Relaxed structures: NbCoCu

A uniaxial stress strained NbCoCu along [001]. Positive strain is tensile. The atoms and the rest of the lattice relaxed, so that the only stress is the imposed one.

NbCoCu (Imma), spin-polarized, relaxed in r2SCAN:
{"group": "Imma", "cell": {"a": 4.768, "b": 4.797, "c": 6.995}, "sites": [["Co", "4c", 0.25, 0.25, 0.25], ["Cu", "4b", 0, 0, 0.5], ["Nb", "4e", 0, 0.25, 0.8775]]}

NbCoCu (Imma), -2.4% uniaxial strain along [001], spin-polarized, relaxed in r2SCAN:
{"group": "Imma", "cell": {"a": 4.771, "b": 4.886, "c": 6.827}, "sites": [["Co", "4c", 0.25, 0.25, 0.25], ["Cu", "4b", 0, 0, 0.5], ["Nb", "4e", 0, 0.25, 0.8805]]}

NbCoCu (Imma), -1.2% uniaxial strain along [001], spin-polarized, relaxed in r2SCAN:
{"group": "Imma", "cell": {"a": 4.767, "b": 4.845, "c": 6.911}, "sites": [["Co", "4c", 0.25, 0.25, 0.25], ["Cu", "4b", 0, 0, 0.5], ["Nb", "4e", 0, 0.25, 0.8792]]}

NbCoCu (Imma), +1.2% uniaxial strain along [001], spin-polarized, relaxed in r2SCAN:
{"group": "Imma", "cell": {"a": 4.761, "b": 4.766, "c": 7.079}, "sites": [["Co", "4b", 0, 0, 0.5], ["Cu", "4c", 0.25, 0.25, 0.25], ["Nb", "4e", 0, 0.25, 0.8737]]}

NbCoCu (Imma), +2.4% uniaxial strain along [001], other dimensions held, spin-polarized, relaxed in r2SCAN:
{"group": "Imma", "cell": {"a": 4.767, "b": 4.798, "c": 7.163}, "sites": [["Co", "4c", 0.25, 0.25, 0.25], ["Cu", "4b", 0, 0, 0.5], ["Nb", "4e", 0, 0.25, 0.8766]]}
